Relaxed structures: HfTiV2Se8

One point defect at a time was put into a sheet of HfTiV2Se8: Se vacancy (next to 2 Hf and 1 V); Hf-on-V antisite. The perfect cell has 36 atoms. Its lattice was held, and the atoms relaxed.

A sheet of HfTiV2Se8, spin-polarized, relaxed in PBEsol:
36
Lattice="11.9309 0 0 0 10.3011 0 0 0 16.2163" pbc="T T F"
Se 8.083 0 6.549
Se 4.838 1.717 6.492
Se 10.954 1.717 6.53
Se 8.083 3.434 6.549
Se 4.838 5.151 6.492
Se 10.954 5.151 6.53
Se 8.083 6.867 6.549
Se 4.838 8.584 6.492
Se 10.954 8.584 6.53
Se 1.984 0 6.571
Se 1.984 3.434 6.571
Se 1.984 6.867 6.571
Ti 0 0 8.108
Hf 5.965 0 8.108
V 2.882 1.717 8.129
V 9.049 1.717 8.087
Ti 0 3.434 8.108
Hf 5.965 3.434 8.108
V 2.882 5.151 8.129
V 9.049 5.151 8.087
Ti 0 6.867 8.108
Hf 5.965 6.867 8.108
V 2.882 8.584 8.129
V 9.049 8.584 8.087
Se 9.947 0 9.646
Se 9.947 3.434 9.646
Se 9.947 6.867 9.646
Se 3.848 0 9.668
Se 0.977 1.717 9.686
Se 7.092 1.717 9.724
Se 3.848 3.434 9.668
Se 0.977 5.151 9.686
Se 7.092 5.151 9.724
Se 3.848 6.867 9.668
Se 0.977 8.584 9.686
Se 7.092 8.584 9.724

A neutral Se vacancy (next to 2 Hf and 1 V) in a sheet of HfTiV2Se8, 36-atom cell, spin-polarized, relaxed in PBEsol (doubtful):
35
Lattice="11.9309 0 0 0 10.3011 0 0 0 16.2163" pbc="T T F"
Se 10.97 5.145 6.435
Se 8.104 6.867 6.422
Se 10.97 8.59 6.435
Se 10.93 1.717 6.496
Se 4.878 4.977 6.542
Se 1.987 6.867 6.478
Se 4.878 8.757 6.542
Se 8.053 0.013 6.553
Se 8.053 3.42 6.553
Se 2.038 0.085 6.685
Se 2.038 3.348 6.685
Hf 5.907 6.867 7.931
V 9.097 5.294 8.013
Ti 0.023 6.867 8.039
V 9.097 8.441 8.013
V 9.093 1.717 8.113
Ti 11.797 3.485 8.059
V 2.795 5.261 8.139
V 2.795 8.473 8.139
Ti 11.797 10.249 8.059
Hf 6.205 3.531 8.294
Hf 6.205 10.204 8.294
V 2.542 1.717 8.405
Se 3.87 0.051 9.525
Se 3.87 3.383 9.525
Se 9.946 3.484 9.644
Se 3.905 6.867 9.646
Se 9.98 6.867 9.644
Se 9.946 10.251 9.644
Se 0.946 5.185 9.676
Se 7.154 5.285 9.733
Se 7.154 8.449 9.733
Se 0.946 8.549 9.676
Se 0.755 1.717 9.79
Se 7.131 1.717 9.848

A neutral Hf-on-V antisite in a sheet of HfTiV2Se8, 36-atom cell, spin-polarized, relaxed in PBEsol (doubtful):
36
Lattice="11.9309 0 0 0 10.3011 0 0 0 16.2163" pbc="T T F"
Se 4.956 1.717 6.441
Se 10.943 1.717 6.547
Se 8.113 3.45 6.547
Se 1.92 3.543 6.536
Se 4.846 5.159 6.487
Se 10.929 5.174 6.528
Se 1.958 6.867 6.536
Se 8.069 6.867 6.51
Se 4.846 8.576 6.487
Se 10.929 8.56 6.528
Se 1.92 10.192 6.536
Se 8.113 10.285 6.547
Hf 2.925 1.717 8.129
V 9.032 1.717 8.089
Hf 6.024 3.461 8.101
Ti 11.878 3.468 8.114
V 2.883 5.243 8.12
V 9.033 5.238 8.095
Hf 5.963 6.867 8.097
Ti 11.916 6.867 8.121
V 2.883 8.492 8.12
V 9.033 8.497 8.095
Hf 6.024 10.274 8.101
Ti 11.878 10.267 8.114
Se 9.918 3.456 9.636
Se 9.918 10.279 9.636
Se 0.865 1.717 9.724
Se 7.11 1.717 9.72
Se 3.925 3.539 9.71
Se 0.98 5.163 9.687
Se 7.1 5.172 9.737
Se 3.865 6.867 9.692
Se 9.952 6.867 9.695
Se 0.98 8.571 9.687
Se 7.1 8.563 9.737
Se 3.925 10.196 9.71
